W2Ru5Ag (Amm2)

This crystal was modelled from W2Ru5Ir (Amm2) by replacing Ir by Ag.

Structure relaxed by r2SCAN in our DFT code. Relaxed separately: PBEsol (our DFT code).

Computing times, on virtual CPUs of a shared Intel Xeon server
Method | k-points | One run
r2SCAN (our DFT code) | 9×8×8 | 2.3 min on 2 CPUs
PBEsol (our DFT code) | 9×8×8 | 3.7 min on 1 CPU
SCAN (VASP) | 9×8×8 | not given
HSE06 (our DFT code) | 7×7×7 | 1.9 min on 8 CPUs
One run is the wall time to compute the 8-atom cell from scratch, at fixed geometry with those k-points, plus any analysis of its bands, orbitals and charges, which differs between methods.

The resistivity is only the part that phonons cause in a perfect, ordered crystal, by the Boltzmann equation with harmonic phonons and no thermal expansion. In tests, half of 74 compounds measured 1.1 to 2 times r2SCAN's value, or 1.2 to 2.1 times PBEsol's, in part from their defects. A quarter measured more, carbides often several times as much, and a few about a third less than was computed. Spin-orbit coupling is left out, and can matter with W: in tests with Ta, W, Re, Ir and Pt, leaving it out put the resistivity 4 to 36% low. The mean over directions is the inverse of the mean conductivity, and is near a polycrystal's value.

The crystal is orthorhombic, Amm2 (No. 38), with a = 4.379 Å, b = 5.544 Å, c = 9.456 Å. Its sites are Ru 2a (0, 0, 0.501), 4d (0, 0.250, 0.253), 4e (1/2, 0.253, 0.418); W 2a (0, 0, 0.991), 2b (1/2, 0, 0.671); Ag 2b (1/2, 0, 0.170).

Property | Method and value
Formation energy (eV/atom) | r2SCAN gives 0.151, PBEsol gives 0.122
Volume per atom (Å³) | r2SCAN gives 14.35, PBEsol gives 14.15
Resistivity from phonons at 300 K (mean over directions), in μΩ cm | r2SCAN gives 32.5, PBEsol gives 31.4
Bulk modulus (GPa) | PBEsol gives 308

It has no band gap in r2SCAN, and the states at the Fermi level are mainly Ru d. It has none in HSE06 either.

At 0 K, r2SCAN finds no imaginary vibration in a supercell of 96 atoms. In r2SCAN it is unstable against its elements.